Relaxed structures: TaS2

In a sheet of strained TaS2, one Ta atom in 12 was replaced by Sc, Nb or Bi. All runs used one cell of 36 atoms, in which the atoms relaxed at a fixed lattice.

A sheet of TaS2, under +4% of biaxial strain in its plane, relaxed in PBE:
36
Lattice="0 12.0362 0 -10.4236 -6.0181 0 0 0 16.1324" pbc="T T F"
S -6.949 -4.012 6.544
S -8.686 -1.003 6.544
S -5.212 -1.003 6.544
S -1.737 -1.003 6.544
S -6.949 2.006 6.544
S -3.475 2.006 6.544
S 0 2.006 6.544
S -8.686 5.015 6.544
S -5.212 5.015 6.544
S -1.737 5.015 6.544
S -3.475 8.024 6.544
S 0 8.024 6.544
Ta -8.686 -3.009 8.066
Ta -5.212 -3.009 8.066
Ta -6.949 0 8.066
Ta -3.475 0 8.066
Ta 0 0 8.066
Ta -8.686 3.009 8.066
Ta -5.212 3.009 8.066
Ta -1.737 3.009 8.066
Ta -6.949 6.018 8.066
Ta -3.475 6.018 8.066
Ta 0 6.018 8.066
Ta -1.737 9.027 8.066
S -6.949 -4.012 9.589
S -8.686 -1.003 9.589
S -5.212 -1.003 9.589
S -1.737 -1.003 9.589
S -6.949 2.006 9.589
S -3.475 2.006 9.589
S 0 2.006 9.589
S -8.686 5.015 9.589
S -5.212 5.015 9.589
S -1.737 5.015 9.589
S -3.475 8.024 9.589
S 0 8.024 9.589

Sc substituting for Ta in a sheet of TaS2, under +4% of biaxial strain in its plane, 1 in 12, relaxed in PBE:
36
Lattice="0 12.0362 0 -10.4236 -6.0181 0 0 0 16.1324" pbc="T T F"
S -1.864 -1.076 6.538
S -5.263 -1.045 6.529
S -8.697 -0.938 6.529
S -6.888 1.983 6.529
S 0 2.153 6.538
S -8.559 4.942 6.538
S -5.161 4.973 6.529
S -1.726 5.08 6.529
S -3.536 8.001 6.529
S -7.011 -4.048 6.555
S -3.412 1.97 6.555
S 0 8.096 6.555
Ta -5.241 -3.026 8.066
Ta -8.681 -2.915 8.066
Ta -6.949 0 8.066
Ta -3.558 -0.042 8.066
Sc 0 0 8.066
Ta -8.608 2.957 8.066
Ta -5.182 2.992 8.066
Ta -1.743 3.103 8.066
Ta -6.865 5.976 8.066
Ta -3.475 6.018 8.066
Ta 0 6.052 8.066
Ta -1.816 8.975 8.066
S -7.011 -4.048 9.578
S -1.864 -1.076 9.594
S -5.263 -1.045 9.603
S -8.697 -0.938 9.603
S -6.888 1.983 9.603
S -3.412 1.97 9.578
S 0 2.153 9.594
S -8.559 4.942 9.594
S -5.161 4.973 9.603
S -1.726 5.08 9.603
S -3.536 8.001 9.603
S 0 8.096 9.578

Nb substituting for Ta in a sheet of TaS2, under +4% of biaxial strain in its plane, 1 in 12, relaxed in PBE:
36
Lattice="0 12.0362 0 -10.4236 -6.0181 0 0 0 16.1324" pbc="T T F"
S -8.672 -0.995 6.534
S -5.226 -0.995 6.534
S -1.737 -1.003 6.526
S -6.949 1.99 6.534
S 0 2.005 6.526
S -8.687 5.015 6.526
S -5.198 5.023 6.534
S -1.751 5.023 6.534
S -3.474 8.008 6.534
S -6.946 -4.01 6.577
S -3.477 2.008 6.577
S 0 8.021 6.577
Ta -8.744 -2.992 8.066
Ta -5.166 -2.982 8.066
Ta -3.461 -0.059 8.066
Ta -6.949 0 8.066
Nb 0 0 8.066
Ta -5.258 3.036 8.066
Ta -1.679 3.027 8.066
Ta -8.642 3.051 8.066
Ta -6.963 5.959 8.066
Ta -3.475 6.018 8.066
Ta 0 5.965 8.066
Ta -1.781 9.069 8.066
S -6.946 -4.01 9.555
S -8.672 -0.995 9.598
S -5.226 -0.995 9.598
S -1.737 -1.003 9.606
S -6.949 1.99 9.598
S -3.477 2.008 9.555
S 0 2.005 9.606
S -8.687 5.015 9.606
S -5.198 5.023 9.598
S -1.751 5.023 9.598
S -3.474 8.008 9.598
S 0 8.021 9.555

Bi substituting for Ta in a sheet of TaS2, under +4% of biaxial strain in its plane, 1 in 12, relaxed in PBE:
36
Lattice="0 12.0362 0 -10.4236 -6.0181 0 0 0 16.1324" pbc="T T F"
S -2.016 -1.164 6.494
S -5.293 -1.064 6.529
S -8.699 -0.903 6.529
S -6.856 1.967 6.529
S 0 2.328 6.494
S -8.408 4.854 6.494
S -5.131 4.954 6.529
S -1.725 5.115 6.529
S -3.568 7.985 6.529
S -7.023 -4.055 6.553
S -3.4 1.963 6.553
S 0 8.11 6.553
Ta -5.275 -3.045 8.066
Ta -8.67 -2.873 8.066
Ta -3.6 -0.054 8.066
Ta -6.949 0 8.066
Bi 0 0 8.066
Ta -8.577 2.927 8.066
Ta -5.149 2.973 8.066
Ta -1.753 3.145 8.066
Ta -6.824 5.964 8.066
Ta -3.475 6.018 8.066
Ta 0 6.091 8.066
Ta -1.847 8.946 8.066
S -7.023 -4.055 9.58
S -2.016 -1.164 9.639
S -5.293 -1.064 9.604
S -8.699 -0.903 9.604
S -6.856 1.967 9.604
S -3.4 1.963 9.58
S 0 2.328 9.639
S -8.408 4.854 9.639
S -5.131 4.954 9.604
S -1.725 5.115 9.604
S -3.568 7.985 9.604
S 0 8.11 9.58
